Relaxed structures: Ag2Se

The crystal structure of Ag2Se was changed from Cmcm to I4/mmm, Pnma or Cmce. The composition was held, and the atoms and the lattice relaxed within each structure's symmetry.

Ag2Se (Cmcm), started as Cmcm, relaxed in LDA (VASP):
{"group": "Cmcm", "cell": {"a": 4.502, "b": 7.797, "c": 7.101}, "sites": [["Ag", "4b", 0, 0.5, 0], ["Ag", "4c", 0, 0.0594, 0.25], ["Se", "4c", 0, 0.2776, 0.75]]}

Ag2Se (Cmcm), started as Cmcm, relaxed in PBE (CP2K) (doubtful: it relaxed to a cell whose proportions differ from the given one's by over 8%):
{"group": "Cmcm", "cell": {"a": 4.671, "b": 8.0, "c": 7.981}, "sites": [["Ag", "4b", 0, 0.5, 0], ["Ag", "4c", 0, 0.0395, 0.25], ["Se", "4c", 0, 0.3027, 0.75]]}

Ag2Se (I4/mmm), unstable to distortion according to a learned potential, relaxed in LDA (VASP):
{"group": "I4/mmm", "cell": {"a": 4.466, "c": 6.023}, "sites": [["Ag", "4d", 0, 0.5, 0.25], ["Se", "2a", 0, 0, 0]]}

Ag2Se (Cmce), unstable to distortion according to a learned potential, relaxed in LDA (VASP):
{"group": "Cmce", "cell": {"a": 4.675, "b": 7.518, "c": 6.436}, "sites": [["Ag", "8f", 0, 0.1641, 0.382], ["Se", "4a", 0, 0, 0]]}

Ag2Se (Cmce), unstable to distortion according to a learned potential, relaxed in PBEsol (GPAW):
{"group": "Cmce", "cell": {"a": 4.736, "b": 7.58, "c": 6.532}, "sites": [["Ag", "8f", 0, 0.1637, 0.3811], ["Se", "4a", 0, 0, 0]]}

Ag2Se (Cmce), unstable to distortion according to a learned potential, relaxed in PBE (CP2K) (doubtful: it relaxed to a cell whose proportions differ from the given one's by over 8%):
{"group": "Cmce", "cell": {"a": 4.873, "b": 7.513, "c": 6.994}, "sites": [["Ag", "8f", 0, 0.1563, 0.3703], ["Se", "4a", 0, 0, 0]]}
